Relaxed structures: LaAl3

The crystal structure of LaAl3 was changed from P63/mmc to Pmmn, R-3m or Pm-3m. The composition was held, and the atoms and the lattice relaxed within each structure's symmetry.

LaAl3 (P63/mmc), relaxed in optB86b-vdW (VASP):
{"group": "P6_3/mmc", "cell": {"a": 6.654, "c": 4.616}, "sites": [["Al", "6h", 0.1386, 0.2772, 0.75], ["La", "2c", "1/3", "2/3", 0.25]]}

LaAl3 (P63/mmc), relaxed in vdW-DF2 (VASP):
{"group": "P6_3/mmc", "cell": {"a": 6.859, "c": 4.654}, "sites": [["Al", "6h", 0.1352, 0.2703, 0.75], ["La", "2c", "1/3", "2/3", 0.25]]}

LaAl3 (Pmmn), relaxed in optB86b-vdW (VASP):
{"group": "Pmmn", "origin": 2, "cell": {"a": 4.571, "b": 6.156, "c": 6.237}, "sites": [["Al", "2b", 0.25, 0.75, 0.7263], ["Al", "4e", 0.25, 0.0157, 0.3708], ["La", "2a", 0.25, 0.25, 0.8905]]}

LaAl3 (Pmmn), relaxed in vdW-DF2 (VASP):
{"group": "Pmmn", "origin": 2, "cell": {"a": 4.638, "b": 6.417, "c": 6.306}, "sites": [["Al", "2b", 0.25, 0.75, 0.7133], ["Al", "4e", 0.25, 0.0269, 0.3706], ["La", "2a", 0.25, 0.25, 0.8855]]}

LaAl3 (R-3m), relaxed in r2SCAN (our DFT code):
{"group": "R-3m", "cell": {"a": 5.695, "c": 27.071}, "sites": [["Al", "3b", 0, 0, 0.5], ["Al", "6c", 0, 0, 0.3346], ["Al", "18h", 0.0048, 0.5024, 0.9189], ["La", "3a", 0, 0, 0], ["La", "6c", 0, 0, 0.1416]]}

LaAl3 (R-3m), relaxed in PBEsol (our DFT code):
{"group": "R-3m", "cell": {"a": 5.663, "c": 26.863}, "sites": [["Al", "3b", 0, 0, 0.5], ["Al", "6c", 0, 0, 0.3347], ["Al", "18h", 0.0054, 0.5027, 0.9182], ["La", "3a", 0, 0, 0], ["La", "6c", 0, 0, 0.1415]]}

LaAl3 (R-3m), relaxed in optB86b-vdW (VASP):
{"group": "R-3m", "cell": {"a": 5.71, "c": 26.899}, "sites": [["Al", "3b", 0, 0, 0.5], ["Al", "6c", 0, 0, 0.3352], ["Al", "18h", 0.0065, 0.5032, 0.9183], ["La", "3a", 0, 0, 0], ["La", "6c", 0, 0, 0.1414]]}

LaAl3 (R-3m), relaxed in vdW-DF2 (VASP):
{"group": "R-3m", "cell": {"a": 5.85, "c": 27.22}, "sites": [["Al", "3b", 0, 0, 0.5], ["Al", "6c", 0, 0, 0.3364], ["Al", "18h", 0.0088, 0.5044, 0.9186], ["La", "3a", 0, 0, 0], ["La", "6c", 0, 0, 0.1411]]}

LaAl3 (Pm-3m), relaxed in optB86b-vdW (VASP):
{"group": "Pm-3m", "cell": {"a": 4.442}, "sites": [["Al", "3c", 0, 0.5, 0.5], ["La", "1a", 0, 0, 0]]}

LaAl3 (Pm-3m), relaxed in vdW-DF2 (VASP):
{"group": "Pm-3m", "cell": {"a": 4.576}, "sites": [["Al", "3c", 0, 0.5, 0.5], ["La", "1a", 0, 0, 0]]}
